Crystal record: Sn2PbSi5 (Pm)

Sn2PbSi5 was modelled from Sn3Si5 (Pm; itself made from Si by substitution) by replacing 33.3% of the Sn by Ge in an ordered pattern, then replacing Ge by Pb.

GPAW relaxed the cell in PBE, with GPAW's PBE PAW data sets, plane waves to 550 eV, Gaussian smearing of 0.1 eV. A copy was also relaxed with the machine-learned potential PET-OMat-S.

Computing times, on virtual CPUs of a shared server
Method | k-points | One run
PBE (GPAW) | 7×9×5 | 2.9 min on 4 CPUs
r2SCAN (VASP) | 7×9×5 | not given
PET-OMat-S | n/a | under 1 s on 1 CPU
One run is the wall time to compute the 8-atom cell from scratch, at fixed geometry with those k-points, plus any analysis of its bands, orbitals and charges, which differs between methods.

The density of states is a broadened average over interpolated bands, and can be 20% or more from the value at the Fermi level itself. The orbitals' densities at the program's own Fermi level add up to more than the PBE density of states. Two such values in three are over 10% too low, and some by half.

The crystal is monoclinic (Pm). Its primitive cell in JSON:
{"lattice_angstrom": [[-5.9726, 0.0, -0.0157], [0.0, -4.2004, 0.0], [0.0222, 0.0, 8.3766]], "species": ["Si", "Si", "Si", "Si", "Si", "Pb", "Sn", "Sn"], "fractional": [[0.2722, 0.0, 0.7723], [0.5112, 0.0, 0.9956], [0.782, 0.5, 0.4906], [0.9641, 0.5, 0.2384], [0.7259, 0.5, 0.0075], [0.5104, 0.0, 0.5048], [0.2218, 0.0, 0.2283], [0.0123, 0.5, 0.7624]]}

Method | Formation energy (eV/atom) | Volume per atom (Å³) | Bulk modulus (GPa) | Density of states at E_F (states/eV per atom)
PBE | 0.193 | 26.27 | n/a | 0.03
PET-OMat-S | 0.203 | 26.25 | 57 | n/a

It has no band gap in PBE.

At 0 K, PET-OMat-S finds no imaginary vibration in a supercell of 32 atoms. In PBE it is unstable against its elements.